Crystal record: Hg6S5Te (P3m1)

Hg6S5Te was built from Cd6S5Te (P3m1; itself made from CdS by substitution) by replacing Cd by Hg.

Structure relaxed by PBEsol in the program VASP. Relaxed separately: the machine-learned potential MACE-MPA-0.

Computing times, on virtual CPUs of a shared server
Method | k-points | One run
PBEsol (VASP) | 7×7×1 | 2.5 min on 1 CPU
MACE-MPA-0 | n/a | under 1 s on 1 CPU
One run is the wall time to compute the 12-atom cell from scratch, at fixed geometry with those k-points, plus any analysis of its bands, orbitals and charges, which differs between methods.

The formation energy's elemental references include the S8 molecule.

The crystal is trigonal (P3m1). Its primitive cell in POSCAR format:
Hg6S5Te
1.0
4.2317 0 0
-2.1159 3.6648 0
0 0 20.8375
S Hg Te
5 6 1
Direct
0 0 0.2982
0.6667 0.3333 0.137
0 0 0.6202
0.6667 0.3333 0.4593
0.6667 0.3333 0.7813
0 0 0.1755
0.6667 0.3333 0.0163
0 0 0.4971
0.6667 0.3333 0.3364
0 0 0.8197
0.6667 0.3333 0.6579
0 0 0.9551

At 0 K, MACE-MPA-0 finds no imaginary vibration in a supercell of 48 atoms.

Formation energy (eV/atom): PBEsol gives −0.146, MACE-MPA-0 gives −0.123
Volume per atom (Å³): PBEsol gives 26.93, MACE-MPA-0 gives 28.72
Bulk modulus (GPa): MACE-MPA-0 gives 43

It has no band gap in PBEsol. In GPAW, PBEsol gives a formation energy of −0.192 eV/atom. The force field Stillinger-Weber disagrees on the bulk modulus, giving 63 GPa.